Relaxed structures: In4Sn3Pb

In In4Sn3Pb, one Pb atom in 4 was replaced by Al, As or Bi. All runs used one cell of 32 atoms, in which the atoms and the lattice relaxed.

Al substituting for Pb in In4Sn3Pb (I-42m), 1 in 4, relaxed in PBEsol:
{"group": "I-4m2", "cell": {"a": 11.697, "c": 12.517}, "sites": [["Al", "2a", 0, 0, 0], ["In", "8i", 0, 0.2389, 0.6703], ["In", "8i", 0, 0.2408, 0.922], ["In", "8i", 0, 0.2464, 0.1671], ["In", "8i", 0, 0.2578, 0.4188], ["Pb", "2b", 0, 0, 0.5], ["Pb", "2c", 0, 0.5, 0.25], ["Pb", "2d", 0, 0.5, 0.75], ["Sn", "4e", 0, 0, 0.2329], ["Sn", "4f", 0, 0.5, 0.5039], ["Sn", "16j", 0.248, 0.2498, 0.625]]}

As substituting for Pb in In4Sn3Pb (I-42m), 1 in 4, relaxed in PBEsol:
{"group": "I-4m2", "cell": {"a": 11.637, "c": 12.604}, "sites": [["As", "2a", 0, 0, 0], ["In", "8i", 0, 0.2372, 0.9365], ["In", "8i", 0, 0.2409, 0.6824], ["In", "8i", 0, 0.248, 0.182], ["In", "8i", 0, 0.2576, 0.4309], ["Pb", "2b", 0, 0, 0.5], ["Pb", "2c", 0, 0.5, 0.25], ["Pb", "2d", 0, 0.5, 0.75], ["Sn", "4e", 0, 0, 0.2347], ["Sn", "4f", 0, 0.5, 0.5042], ["Sn", "16j", 0.2485, 0.2509, 0.625]]}

Bi substituting for Pb in In4Sn3Pb (I-42m), 1 in 4, relaxed in PBEsol:
{"group": "I-4m2", "cell": {"a": 11.683, "c": 12.693}, "sites": [["Bi", "2a", 0, 0, 0], ["In", "8i", 0, 0.2437, 0.6778], ["In", "8i", 0, 0.2446, 0.1784], ["In", "8i", 0, 0.2544, 0.9276], ["In", "8i", 0, 0.2568, 0.4281], ["Pb", "2b", 0, 0, 0.5], ["Pb", "2c", 0, 0.5, 0.25], ["Pb", "2d", 0, 0.5, 0.75], ["Sn", "4e", 0, 0, 0.2494], ["Sn", "4f", 0, 0.5, 0.5008], ["Sn", "16j", 0.2498, 0.2501, 0.6253]]}
